Tetragonal Pd4Ag2ZnGa from first principles

Pd4Ag2ZnGa was built from Pd2AgZn (P4/mmm) by making a 1 + 1 superlattice of Zn and Hg (110) planes, then replacing Hg by Ga.

We optimised the atoms and lattice with plane-wave r2SCAN in our DFT code, keeping the symmetry. For comparison we relaxed it with the hybrid HSE06 (our DFT code), PBEsol (our DFT code) and the machine-learned potential PET-MAD-S 1.6.

Computing times, on virtual CPUs of a shared AMD EPYC server
Method | k-points | One run
r2SCAN (our DFT code) | 9×9×5 | 48 s on 1 CPU
PBEsol (our DFT code) | 9×9×5 | 34 s on 1 CPU
r2SCAN+SOC (our DFT code) | 9×9×5 | 63 s on 2 CPUs
rMS-RPBEl (VASP) | 9×9×5 | not given
HSE06 (our DFT code) | 7×7×4 | 42 s on 4 CPUs
PET-MAD-S 1.6 | n/a | under 1 s on 1 CPU
One run is the wall time to compute the 8-atom cell from scratch, at fixed geometry with those k-points, plus any analysis of its bands, orbitals and charges, which differs between methods.

HSE06 tends to make a metal's bands too wide and its moments too large, so a GGA is often nearer to measurement. The density of states is a broadened average over interpolated bands, and can be 20% or more from the value at the Fermi level itself.

Formation energy (eV/atom): r2SCAN gives −0.438, HSE06 gives −0.553, PBEsol gives −0.423, PET-MAD-S 1.6 gives −0.431
Volume per atom (Å³): r2SCAN gives 15.07, HSE06 gives 15.27, PBEsol gives 14.71, PET-MAD-S 1.6 gives 15.13
Bulk modulus (GPa): r2SCAN gives 146, HSE06 gives 132, PBEsol gives 160, PET-MAD-S 1.6 gives 122
Density of states at E_F (states/eV per atom): r2SCAN gives 0.27, HSE06 gives 0.23, PBEsol gives 0.28
Shear modulus (GPa): r2SCAN gives 51, HSE06 gives 53, PBEsol gives 56, PET-MAD-S 1.6 gives 45
Debye temperature from elasticity (K): r2SCAN gives 295, HSE06 gives 301, PBEsol gives 308, PET-MAD-S 1.6 gives 278

It has no band gap in r2SCAN. It has none in HSE06 either.

At 0 K, PBEsol finds no imaginary vibration at the zone centre.

The crystal is tetragonal (P4/mmm). Its primitive cell in extended XYZ format, in Å:
8
Lattice="0 4.1398 0 0 0 4.1398 7.0346 0 0" pbc="T T T"
Ga 3.517 2.07 0
Zn 3.517 0 2.07
Pd 5.069 0 0
Pd 5.069 2.07 2.07
Pd 1.966 0 0
Pd 1.966 2.07 2.07
Ag 0 2.07 0
Ag 0 0 2.07